Relaxed structures: TaWS2Se2

In TaWS2Se2, one Se atom in 8 (next to 3 W) was replaced by Cl, Br or Te. All runs used one cell of 24 atoms, in which the atoms and the lattice relaxed.

TaWS2Se2 (R3m), relaxed in rVV10:
{"group": "R3m", "cell": {"a": 3.359, "c": 37.998}, "sites": [["S", "3a", 0, 0, 0.122], ["S", "3a", 0, 0, 0.711], ["Se", "3a", 0, 0, 0.2091], ["Se", "3a", 0, 0, 0.6262], ["Ta", "3a", 0, 0, 0.496], ["W", "3a", 0, 0, 0.0044]]}

TaWS2Se2 (R3m), relaxed in HSE06+D3(BJ):
{"group": "R3m", "cell": {"a": 3.259, "c": 36.109}, "sites": [["S", "3a", 0, 0, 0.2878], ["S", "3a", 0, 0, 0.8794], ["Se", "3a", 0, 0, 0.3755], ["Se", "3a", 0, 0, 0.7891], ["Ta", "3a", 0, 0, 0.5036], ["W", "3a", 0, 0, 0.996]]}

Cl substituting for Se (next to 3 W) in TaWS2Se2 (R3m), 1 in 8, relaxed in r2SCAN+D3(BJ):
{"group": "R3m", "cell": {"a": 6.613, "c": 36.985}, "sites": [["Cl", "3a", 0, 0, 0.3729], ["S", "3a", 0, 0, 0.2901], ["S", "3a", 0, 0, 0.8763], ["S", "9b", 0.0037, 0.5019, 0.2895], ["S", "9b", 0.1681, 0.3362, 0.2111], ["Se", "3a", 0, 0, 0.7908], ["Se", "9b", 0.167, 0.334, 0.7089], ["Se", "9b", 0.1674, 0.3347, 0.1226], ["Ta", "3a", 0, 0, 0.5028], ["Ta", "9b", 0.1717, 0.3434, 0.8362], ["W", "3a", 0, 0, 0.9967], ["W", "9b", 0.168, 0.3359, 0.3303]]}

Cl substituting for Se (next to 3 W) in TaWS2Se2 (R3m), 1 in 8, relaxed in rVV10:
{"group": "R3m", "cell": {"a": 6.709, "c": 37.31}, "sites": [["Cl", "3a", 0, 0, 0.1267], ["S", "3a", 0, 0, 0.2103], ["S", "3a", 0, 0, 0.6223], ["S", "9b", 0.0001, 0.5, 0.6221], ["S", "9b", 0.1687, 0.3374, 0.5444], ["Se", "3a", 0, 0, 0.7105], ["Se", "9b", 0.0007, 0.5004, 0.7107], ["Se", "9b", 0.0008, 0.5004, 0.124], ["Ta", "3a", 0, 0, 0.9968], ["Ta", "9b", 0.0015, 0.5007, 0.997], ["W", "3a", 0, 0, 0.5036], ["W", "9b", 0.0027, 0.5014, 0.5033]]}

Cl substituting for Se (next to 3 W) in TaWS2Se2 (R3m), 1 in 8, relaxed in HSE06+D3(BJ):
{"group": "R3m", "cell": {"a": 6.503, "c": 35.571}, "sites": [["Cl", "3a", 0, 0, 0.1257], ["S", "3a", 0, 0, 0.2118], ["S", "3a", 0, 0, 0.6221], ["S", "9b", 0.0029, 0.5014, 0.6205], ["S", "9b", 0.1686, 0.3371, 0.5455], ["Se", "3a", 0, 0, 0.711], ["Se", "9b", 0.0005, 0.5002, 0.1224], ["Se", "9b", 0.0017, 0.5008, 0.7127], ["Ta", "3a", 0, 0, 0.9973], ["Ta", "9b", 0.0104, 0.5052, 0.9972], ["W", "3a", 0, 0, 0.5032], ["W", "9b", 0.0008, 0.5004, 0.5029]]}

Br substituting for Se (next to 3 W) in TaWS2Se2 (R3m), 1 in 8, relaxed in r2SCAN+D3(BJ):
{"group": "R3m", "cell": {"a": 6.63, "c": 37.064}, "sites": [["Br", "3a", 0, 0, 0.1232], ["S", "3a", 0, 0, 0.2097], ["S", "3a", 0, 0, 0.6212], ["S", "9b", 0.1684, 0.3368, 0.5443], ["S", "9b", 0.1686, 0.3371, 0.9566], ["Se", "3a", 0, 0, 0.7117], ["Se", "9b", 0.0013, 0.5006, 0.1251], ["Se", "9b", 0.1671, 0.3342, 0.0429], ["Ta", "3a", 0, 0, 0.9967], ["Ta", "9b", 0.1728, 0.3455, 0.3305], ["W", "3a", 0, 0, 0.5038], ["W", "9b", 0.0043, 0.5022, 0.5035]]}

Br substituting for Se (next to 3 W) in TaWS2Se2 (R3m), 1 in 8, relaxed in rVV10:
{"group": "R3m", "cell": {"a": 6.728, "c": 37.404}, "sites": [["Br", "3a", 0, 0, 0.3772], ["S", "3a", 0, 0, 0.2899], ["S", "3a", 0, 0, 0.8789], ["S", "9b", 0.0031, 0.5016, 0.8773], ["S", "9b", 0.0035, 0.5018, 0.2885], ["Se", "3a", 0, 0, 0.7883], ["Se", "9b", 0.0007, 0.5003, 0.7901], ["Se", "9b", 0.1672, 0.3345, 0.7086], ["Ta", "3a", 0, 0, 0.5035], ["Ta", "9b", 0.0094, 0.5047, 0.503], ["W", "3a", 0, 0, 0.9959], ["W", "9b", 0.1689, 0.3379, 0.3296]]}

Br substituting for Se (next to 3 W) in TaWS2Se2 (R3m), 1 in 8, relaxed in HSE06+D3(BJ):
{"group": "R3m", "cell": {"a": 6.523, "c": 35.675}, "sites": [["Br", "3a", 0, 0, 0.1218], ["S", "3a", 0, 0, 0.2116], ["S", "3a", 0, 0, 0.6194], ["S", "9b", 0.1684, 0.3369, 0.5458], ["S", "9b", 0.1687, 0.3374, 0.955], ["Se", "3a", 0, 0, 0.7138], ["Se", "9b", 0.0014, 0.5007, 0.1231], ["Se", "9b", 0.1672, 0.3344, 0.0447], ["Ta", "3a", 0, 0, 0.9968], ["Ta", "9b", 0.1732, 0.3463, 0.3306], ["W", "3a", 0, 0, 0.5037], ["W", "9b", 0.0027, 0.5013, 0.5034]]}

Te substituting for Se (next to 3 W) in TaWS2Se2 (R3m), 1 in 8, relaxed in r2SCAN+D3(BJ):
{"group": "R3m", "cell": {"a": 6.652, "c": 38.007}, "sites": [["S", "3a", 0, 0, 0.2105], ["S", "3a", 0, 0, 0.6208], ["S", "9b", 0.0013, 0.5006, 0.2115], ["S", "9b", 0.1687, 0.3374, 0.9561], ["Se", "3a", 0, 0, 0.7092], ["Se", "9b", 0, 0.5, 0.1283], ["Se", "9b", 0.1674, 0.3348, 0.0402], ["Ta", "3a", 0, 0, 0.9952], ["Ta", "9b", 0.1728, 0.3457, 0.3288], ["Te", "3a", 0, 0, 0.1224], ["W", "3a", 0, 0, 0.5054], ["W", "9b", 0.0039, 0.5019, 0.5056]]}

Te substituting for Se (next to 3 W) in TaWS2Se2 (R3m), 1 in 8, relaxed in rVV10:
{"group": "R3m", "cell": {"a": 6.747, "c": 38.281}, "sites": [["S", "3a", 0, 0, 0.289], ["S", "3a", 0, 0, 0.8788], ["S", "9b", 0.0013, 0.5007, 0.8781], ["S", "9b", 0.1673, 0.3346, 0.6213], ["Se", "3a", 0, 0, 0.7914], ["Se", "9b", 0, 0.5, 0.3721], ["Se", "9b", 0.0014, 0.5007, 0.7924], ["Ta", "3a", 0, 0, 0.5048], ["Ta", "9b", 0.0045, 0.5023, 0.5047], ["Te", "3a", 0, 0, 0.378], ["W", "3a", 0, 0, 0.9944], ["W", "9b", 0.1686, 0.3372, 0.3276]]}

Te substituting for Se (next to 3 W) in TaWS2Se2 (R3m), 1 in 8, relaxed in HSE06+D3(BJ):
{"group": "R3m", "cell": {"a": 6.552, "c": 36.375}, "sites": [["S", "3a", 0, 0, 0.2121], ["S", "3a", 0, 0, 0.6189], ["S", "9b", 0.0014, 0.5007, 0.2129], ["S", "9b", 0.1696, 0.3391, 0.9546], ["Se", "3a", 0, 0, 0.7119], ["Se", "9b", 0, 0.5, 0.126], ["Se", "9b", 0.1676, 0.3352, 0.0423], ["Ta", "3a", 0, 0, 0.9953], ["Ta", "9b", 0.1739, 0.3478, 0.3292], ["Te", "3a", 0, 0, 0.1203], ["W", "3a", 0, 0, 0.5051], ["W", "9b", 0.0037, 0.5019, 0.5053]]}
